Relaxed structures: Ti2VFe

Films of Ti2VFe with (110) faces were cut to different thicknesses. Each has the bulk's composition, and bare surfaces. Indices refer to the conventional cell of the ordered crystal (P4/mmm). The in-plane lattice was held at the bulk's, and all atoms relaxed.

The (110) surface of Ti2VFe (P4/mmm), 4.1 Å film, relaxed in PBEsol:
8
Lattice="6.2969 0 0 0 4.1433 0 0 0 15.0717" pbc="T T F"
Ti 1.766 2.072 6.44
Ti 4.531 2.072 6.44
Fe 3.148 0 6.718
V 0 0 6.855
V 0 2.072 8.217
Fe 3.148 2.072 8.354
Ti 1.766 0 8.632
Ti 4.531 0 8.632

The (110) surface of Ti2VFe (P4/mmm), 4.1 Å film, relaxed in r2SCAN:
8
Lattice="6.4197 0 0 0 4.1632 0 0 0 15.0717" pbc="T T F"
Ti 1.823 2.082 6.446
Ti 4.597 2.082 6.446
Fe 3.21 0 6.707
V 0 0 6.854
V 0 2.082 8.218
Fe 3.21 2.082 8.365
Ti 1.823 0 8.626
Ti 4.597 0 8.626

The (110) surface of Ti2VFe (P4/mmm), 6.2 Å film, spin-polarized, relaxed in PBEsol (doubtful):
12
Lattice="6.2969 0 0 0 4.1433 0 0 0 17.1433" pbc="T T F"
Ti 1.757 2.072 6.46
Ti 4.54 2.072 6.46
Fe 3.148 0 6.673
V 0 0 6.768
Ti 1.73 0 8.572
Ti 4.566 0 8.572
V 0 2.072 8.572
Fe 3.148 2.072 8.572
V 0 0 10.376
Fe 3.148 0 10.471
Ti 1.757 2.072 10.683
Ti 4.54 2.072 10.683

The (110) surface of Ti2VFe (P4/mmm), 6.2 Å film, spin-polarized, relaxed in r2SCAN (doubtful):
12
Lattice="6.4197 0 0 0 4.1632 0 0 0 17.1433" pbc="T T F"
Ti 1.807 2.082 6.416
Ti 4.613 2.082 6.416
V 0 0 6.53
Fe 3.21 0 6.56
Ti 1.716 0 8.572
Ti 4.703 0 8.572
V 0 2.082 8.572
Fe 3.21 2.082 8.572
V 0 0 10.614
Fe 3.21 0 10.583
Ti 1.807 2.082 10.728
Ti 4.613 2.082 10.728

The (110) surface of Ti2VFe (P4/mmm), 8.3 Å film, relaxed in PBEsol:
16
Lattice="6.2969 0 0 0 4.1433 0 0 0 19.215" pbc="T T F"
Ti 1.783 2.072 6.465
Ti 4.514 2.072 6.465
V 0 0 6.742
Fe 3.148 0 6.69
V 0 2.072 8.412
Fe 3.148 2.072 8.53
Ti 1.675 0 8.586
Ti 4.622 0 8.586
Ti 1.675 2.072 10.629
Ti 4.622 2.072 10.629
Fe 3.148 0 10.685
V 0 0 10.803
V 0 2.072 12.473
Fe 3.148 2.072 12.525
Ti 1.783 0 12.75
Ti 4.514 0 12.75

The (110) surface of Ti2VFe (P4/mmm), 8.3 Å film, relaxed in r2SCAN:
16
Lattice="6.4197 0 0 0 4.1632 0 0 0 19.215" pbc="T T F"
Ti 1.855 2.082 6.426
Ti 4.565 2.082 6.426
V 0 0 6.732
Fe 3.21 0 6.676
V 0 2.082 8.379
Fe 3.21 2.082 8.529
Ti 1.721 0 8.573
Ti 4.699 0 8.573
Ti 1.721 2.082 10.642
Ti 4.699 2.082 10.642
Fe 3.21 0 10.686
V 0 0 10.836
V 0 2.082 12.483
Fe 3.21 2.082 12.539
Ti 1.855 0 12.789
Ti 4.565 0 12.789
